Crystal record: Al5InSb4As2 (Cm)

This crystal was modelled from In3P2As (Cm; itself made from InP by substitution) by replacing 83.3% of the In by Al in an ordered pattern, then replacing P by Sb.

Structure relaxed by PBEsol in the program VASP. Also run on that structure: the hybrid PBE0@PBE (GPAW). Relaxed separately: the machine-learned potential PET-OMat-S.

Computing times, on virtual CPUs of a shared server
Method | k-points | One run
PBEsol (VASP) | 6×6×3 | not given
r2SCAN (VASP) | 6×6×3 | not given
PBE0@PBE (GPAW) | 4×4×2 | 7.9 min on 6 CPUs
PET-OMat-S | n/a | under 1 s on 1 CPU
One run is the wall time to compute the 12-atom cell from scratch, at fixed geometry with those k-points, plus any analysis of its bands, orbitals and charges, which differs between methods.

data_Al5InSb4As2
_symmetry_space_group_name_H-M 'Cm'
_symmetry_Int_Tables_number 8
_cell_length_a 15.929
_cell_length_b 4.278
_cell_length_c 10.202
_cell_angle_alpha 90
_cell_angle_beta 106.02
_cell_angle_gamma 90
loop_
_atom_site_label
_atom_site_fract_x
_atom_site_fract_y
_atom_site_fract_z
Sb1 0.2649 0 0.3959
Sb2 0.3262 0 0.0205
Sb3 0.9361 0 0.7357
Sb4 0.6494 0 0.6704
As1 0.9864 0 0.3422
As2 0.5882 0 0.0833
Al1 0.3996 0 0.2851
Al2 0.4517 0 0.8945
Al3 0.0523 0 0.5908
Al4 0.1034 0 0.2202
In1 0.7122 0 0.9558
Al5 0.7796 0 0.5554

In has 1 As at 2.65 and 3 Sb at 2.77 to 2.81 Å.

Property | Method and value
Band gap (eV) | PBEsol gives 0.50, PBE0@PBE gives 1.76
Formation energy (eV/atom) | PBEsol gives −0.171, PET-OMat-S gives −0.213
Volume per atom (Å³) | PBEsol gives 27.84, PET-OMat-S gives 28.80
Bulk modulus (GPa) | PET-OMat-S gives 51
Harmonic-mean electron mass (m_e) | PBEsol gives 0.116
Harmonic-mean hole mass (m_e) | PBEsol gives 0.18

In PBEsol the gap is direct; the valence edge is mainly Sb p.

At 0 K, PET-OMat-S finds no imaginary vibration in a supercell of 24 atoms.